Relaxed structures: VSn3S6Se2

In VSn3S6Se2, one Sn atom in 6 (site 2 of 3) was replaced by Ga, In or Pb. All runs used one cell of 24 atoms, in which the atoms and the lattice relaxed.

VSn3S6Se2 (P2/m), spin-polarized, relaxed in r2SCAN+D3(BJ):
{"group": "P2/m", "cell": {"a": 6.36, "b": 3.596, "c": 11.966, "beta": 90.09}, "sites": [["S", "2m", 0.3337, 0, 0.1229], ["S", "2m", 0.348, 0, 0.6114], ["S", "2n", 0.1673, 0.5, 0.8769], ["Se", "2n", 0.1848, 0.5, 0.3695], ["Sn", "1a", 0, 0, 0], ["Sn", "1c", 0, 0, 0.5], ["Sn", "1e", 0.5, 0.5, 0], ["V", "1h", 0.5, 0.5, 0.5]]}

VSn3S6Se2 (P2/m), spin-polarized, relaxed in rVV10:
{"group": "P2/m", "cell": {"a": 6.533, "b": 3.661, "c": 11.682, "beta": 90.7}, "sites": [["S", "2m", 0.3362, 0, 0.1283], ["S", "2m", 0.3546, 0, 0.6135], ["S", "2n", 0.1649, 0.5, 0.8713], ["Se", "2n", 0.1945, 0.5, 0.3639], ["Sn", "1a", 0, 0, 0], ["Sn", "1c", 0, 0, 0.5], ["Sn", "1e", 0.5, 0.5, 0], ["V", "1h", 0.5, 0.5, 0.5]]}

Ga substituting for Sn (site 2 of 3) in VSn3S6Se2 (P2/m), 1 in 6, spin-polarized, relaxed in r2SCAN+D3(BJ):
{"group": "C2/m", "cell": {"a": 12.684, "b": 7.107, "c": 13.42, "beta": 117.99}, "sites": [["Ga", "2c", 0, 0, 0.5], ["S", "4i", 0.1171, 0.5, 0.3868], ["S", "4i", 0.1216, 0, 0.3904], ["S", "4i", 0.1453, 0.5, 0.1245], ["S", "4i", 0.1458, 0, 0.1253], ["S", "8j", 0.1039, 0.2496, 0.875], ["Se", "8j", 0.1529, 0.2379, 0.6268], ["Sn", "2d", 0, 0.5, 0.5], ["Sn", "4g", 0, 0.2497, 0], ["Sn", "4i", 0.2498, 0.5, 0.9997], ["V", "4f", 0.25, 0.25, 0.5]]}

Ga substituting for Sn (site 2 of 3) in VSn3S6Se2 (P2/m), 1 in 6, spin-polarized, relaxed in rVV10:
{"group": "C2/m", "cell": {"a": 13.024, "b": 7.255, "c": 13.238, "beta": 119.07}, "sites": [["Ga", "2c", 0, 0, 0.5], ["S", "4i", 0.1187, 0.5, 0.3842], ["S", "4i", 0.123, 0, 0.3877], ["S", "4i", 0.1474, 0.5, 0.1297], ["S", "4i", 0.1483, 0, 0.131], ["S", "8j", 0.1015, 0.2493, 0.8695], ["Se", "8j", 0.1582, 0.2371, 0.6313], ["Sn", "2d", 0, 0.5, 0.5], ["Sn", "4g", 0, 0.2496, 0], ["Sn", "4i", 0.2497, 0.5, 0.9994], ["V", "4f", 0.25, 0.25, 0.5]]}

In substituting for Sn (site 2 of 3) in VSn3S6Se2 (P2/m), 1 in 6, spin-polarized, relaxed in r2SCAN+D3(BJ):
{"group": "C2/m", "cell": {"a": 12.791, "b": 7.161, "c": 13.465, "beta": 117.82}, "sites": [["In", "2d", 0, 0.5, 0.5], ["S", "4i", 0.1175, 0, 0.3887], ["S", "4i", 0.1277, 0.5, 0.3887], ["S", "4i", 0.144, 0, 0.1233], ["S", "4i", 0.144, 0.5, 0.1234], ["S", "8j", 0.1054, 0.2502, 0.8763], ["Se", "8j", 0.1588, 0.2505, 0.6315], ["Sn", "2c", 0, 0, 0.5], ["Sn", "4g", 0, 0.25, 0], ["Sn", "4i", 0.2499, 0, 0.9999], ["V", "4f", 0.25, 0.25, 0.5]]}

In substituting for Sn (site 2 of 3) in VSn3S6Se2 (P2/m), 1 in 6, spin-polarized, relaxed in rVV10:
{"group": "C2/m", "cell": {"a": 13.136, "b": 7.292, "c": 13.252, "beta": 118.83}, "sites": [["In", "2c", 0, 0, 0.5], ["S", "4i", 0.1192, 0.5, 0.3851], ["S", "4i", 0.1263, 0, 0.386], ["S", "4i", 0.1462, 0.5, 0.129], ["S", "4i", 0.1463, 0, 0.1293], ["S", "8j", 0.103, 0.2498, 0.8705], ["Se", "8j", 0.1648, 0.2481, 0.6362], ["Sn", "2d", 0, 0.5, 0.5], ["Sn", "4g", 0, 0.2499, 0], ["Sn", "4i", 0.2499, 0.5, 0.9998], ["V", "4f", 0.25, 0.25, 0.5]]}

Pb substituting for Sn (site 2 of 3) in VSn3S6Se2 (P2/m), 1 in 6, spin-polarized, relaxed in r2SCAN+D3(BJ):
{"group": "C2/m", "cell": {"a": 12.854, "b": 7.189, "c": 13.489, "beta": 117.53}, "sites": [["Pb", "2d", 0, 0.5, 0.5], ["S", "4i", 0.119, 0, 0.3897], ["S", "4i", 0.1267, 0.5, 0.3883], ["S", "4i", 0.1425, 0.5, 0.1221], ["S", "4i", 0.1429, 0, 0.1225], ["S", "8j", 0.1067, 0.25, 0.8772], ["Se", "8j", 0.1648, 0.2408, 0.634], ["Sn", "2c", 0, 0, 0.5], ["Sn", "4g", 0, 0.2499, 0], ["Sn", "4i", 0.25, 0.5, 0.9999], ["V", "4f", 0.25, 0.25, 0.5]]}

Pb substituting for Sn (site 2 of 3) in VSn3S6Se2 (P2/m), 1 in 6, spin-polarized, relaxed in rVV10:
{"group": "C2/m", "cell": {"a": 13.23, "b": 7.314, "c": 13.266, "beta": 118.5}, "sites": [["Pb", "2d", 0, 0.5, 0.5], ["S", "4i", 0.1205, 0, 0.3858], ["S", "4i", 0.1267, 0.5, 0.3853], ["S", "4i", 0.1442, 0.5, 0.1277], ["S", "4i", 0.1449, 0, 0.1283], ["S", "8j", 0.1047, 0.25, 0.8714], ["Se", "8j", 0.1721, 0.2411, 0.6396], ["Sn", "2c", 0, 0, 0.5], ["Sn", "4g", 0, 0.2498, 0], ["Sn", "4i", 0.2499, 0.5, 0.9999], ["V", "4f", 0.25, 0.25, 0.5]]}
